Crystal record: YCuAg (C2/m)

This crystal was derived from YCuZn (C2/m) by replacing Zn by Ag.

We optimised the atoms and lattice with plane-wave r2SCAN in our DFT code, keeping the symmetry. For comparison we relaxed it with PBEsol (our DFT code).

Computing times, on virtual CPUs of a shared AMD EPYC server
Method | k-points | One run
r2SCAN (our DFT code) | 10×10×7 | 2.5 min on 1 CPU
PBEsol (our DFT code) | 10×10×7 | 87 s on 1 CPU
r2SCAN+rVV10 (our DFT code) | 10×10×7 | 1.7 min on 1 CPU
HSE06 (our DFT code) | 8×8×6 | 2.2 min on 6 CPUs
HSEsol (our DFT code) | 8×8×6 | 2.4 min on 6 CPUs
One run is the wall time to compute the 6-atom cell from scratch, at fixed geometry with those k-points, plus any analysis of its bands, orbitals and charges, which differs between methods.

The cell's proportions changed by 23% as it relaxed. The plasma energy is the unscreened one, from the bands' slopes on the Fermi surface, which was sampled on a fine grid of its own, and not on the k-mesh. It is not the plasmon's energy, which is shifted by transitions between bands. Among metals that have been measured, Drude fits to optical data mostly come within 10% of such values for simple and noble metals. They are up to about 40% lower for transition metals and their compounds, and lower still for strongly correlated ones. The mean over directions is a root mean square. The resistivity is only the part that phonons cause in a perfect, ordered crystal, by the Boltzmann equation with harmonic phonons and no thermal expansion. In tests, half of 74 compounds measured 1.1 to 2 times r2SCAN's value, or 1.2 to 2.1 times PBEsol's, in part from their defects. A quarter measured more, carbides often several times as much, and a few about a third less than was computed. The mean over directions is the inverse of the mean conductivity, and is near a polycrystal's value.

The crystal is monoclinic (C2/m). Its primitive cell in extended XYZ format, in Å:
6
Lattice="4.9409 -2.0175 0.2779 4.9409 2.0175 0.2779 -4.2229 0 5.6711" pbc="T T T"
Cu 2.171 0 2.091
Cu 3.488 0 4.136
Ag -0.675 0 5.359
Ag 6.334 0 0.868
Y -0.701 0 1.739
Y 6.36 0 4.488

Method | Formation energy (eV/atom) | Volume per atom (Å³) | Resistivity from phonons at 300 K (mean over directions), in μΩ cm | Drude plasma energy (mean over directions), in eV
r2SCAN | −0.286 | 19.63 | 17.9 | 4.28
PBEsol | −0.293 | 19.03 | 17.5 | 4.21

It has no band gap in r2SCAN. It has none in HSE06 or HSEsol either. VdW-DF2 in the program VASP disagrees on the volume per atom, giving 21.72 Å³.

At 0 K, r2SCAN finds no imaginary vibration in a supercell of 192 atoms.